Trigonal InGa4AlAs5N from first principles

This crystal was derived from InGa4AlN6 (P3; itself made from GaN by substitution) by replacing 83.3% of the N by As in an ordered pattern.

We optimised the atoms and lattice with plane-wave r2SCAN in VASP, keeping the symmetry. For comparison we relaxed it with PBEsol (VASP) and the machine-learned potential PET-MAD-S 1.6.

Computing times, on virtual CPUs of a shared AMD EPYC server
Method | k-points | One run
r2SCAN (VASP) | 5×5×5 | not given
PBEsol (VASP) | 5×5×5 | not given
MS2 (GPAW) | 5×5×5 | 8.3 min on 4 CPUs
SCAN+rVV10 (VASP) | 5×5×5 | not given
PET-MAD-S 1.6 | n/a | under 1 s on 1 CPU
One run is the wall time to compute the 12-atom cell from scratch, at fixed geometry with those k-points, plus any analysis of its bands, orbitals and charges, which differs between methods.

{"space_group": "P3 (No. 143)", "abc_angstrom": [6.775, 6.775, 6.386], "angles": [90, 90, 120], "sites": [["As", "3d", 0.3126, 0.2925, 0.8713], ["N", "1a", 0, 0, 0.3715], ["As", "1b", 0.3333, 0.6667, 0.3936], ["As", "1c", 0.6667, 0.3333, 0.3693], ["Al", "1a", 0, 0, 0.0727], ["Ga", "3d", 0.2846, 0.2799, 0.4866], ["Ga", "1c", 0.6667, 0.3333, 0.9856], ["In", "1b", 0.3333, 0.6667, 0.9836]]}

Al has 3 As at 2.42 and 1 N at 1.91 Å; In has 4 As at 2.57 to 2.62 Å.

Property | Method and value
Formation energy (eV/atom) | r2SCAN gives −0.414, PBEsol gives −0.284, PET-MAD-S 1.6 gives −0.391
Volume per atom (Å³) | r2SCAN gives 21.15, PBEsol gives 21.04, PET-MAD-S 1.6 gives 21.15
Bulk modulus (GPa) | PET-MAD-S 1.6 gives 74

It has no band gap in r2SCAN.

At 0 K, PET-MAD-S 1.6 finds no imaginary vibration at the zone centre. Its r2SCAN energy of mixing from InGa4AlN6 and InGa4AlAs6 in the P3 structure is +92 meV/atom.